Relaxed structures: BN

Biaxial strain was applied to BN in the (010) plane. Positive strain is tensile. The atoms and the rest of the lattice relaxed, so that the only stress is the imposed one.

BN (Fmm2), -2% biaxial strain in the (010) plane, relaxed in r2SCAN+rVV10 (VASP):
{"group": "Fmm2", "cell": {"a": 2.454, "b": 6.518, "c": 4.243}, "sites": [["B", "4a", 0, 0, 0.0001], ["N", "4a", 0, 0, 0.6665]]}

BN (Fmm2), -2% biaxial strain in the (010) plane, relaxed in rev-vdW-DF2 (VASP):
{"group": "Fmm2", "cell": {"a": 2.462, "b": 6.545, "c": 4.258}, "sites": [["B", "4a", 0, 0, 0.0001], ["N", "4a", 0, 0, 0.6665]]}

BN (Fmm2), -1% biaxial strain in the (010) plane, relaxed in r2SCAN+rVV10 (VASP):
{"group": "Fmm2", "cell": {"a": 2.479, "b": 6.524, "c": 4.286}, "sites": [["B", "4a", 0, 0, 0.0001], ["N", "4a", 0, 0, 0.6665]]}

BN (Fmm2), +1% biaxial strain in the (010) plane, relaxed in r2SCAN+rVV10 (VASP):
{"group": "Fmm2", "cell": {"a": 2.529, "b": 6.54, "c": 4.373}, "sites": [["B", "4a", 0, 0, 0.9999], ["N", "4a", 0, 0, 0.3335]]}

BN (Fmm2), +2% biaxial strain in the (010) plane, relaxed in r2SCAN+rVV10 (VASP):
{"group": "Fmm2", "cell": {"a": 2.554, "b": 6.545, "c": 4.416}, "sites": [["B", "4a", 0, 0, 0.0001], ["N", "4a", 0, 0, 0.6665]]}

BN (Fmm2), +2% biaxial strain in the (010) plane, relaxed in rev-vdW-DF2 (VASP):
{"group": "Fmm2", "cell": {"a": 2.563, "b": 6.567, "c": 4.431}, "sites": [["B", "4a", 0, 0, 0.0001], ["N", "4a", 0, 0, 0.6665]]}

BN (Fmm2), +2% biaxial strain in the (010) plane, other dimensions held, relaxed in r2SCAN+rVV10 (VASP):
{"group": "Fmm2", "cell": {"a": 2.554, "b": 6.532, "c": 4.416}, "sites": [["B", "4a", 0, 0, 0.0001], ["N", "4a", 0, 0, 0.6665]]}

BN (Fmm2), +2% biaxial strain in the (010) plane, other dimensions held, relaxed in rev-vdW-DF2 (VASP):
{"group": "Fmm2", "cell": {"a": 2.563, "b": 6.558, "c": 4.431}, "sites": [["B", "4a", 0, 0, 0.0001], ["N", "4a", 0, 0, 0.6665]]}
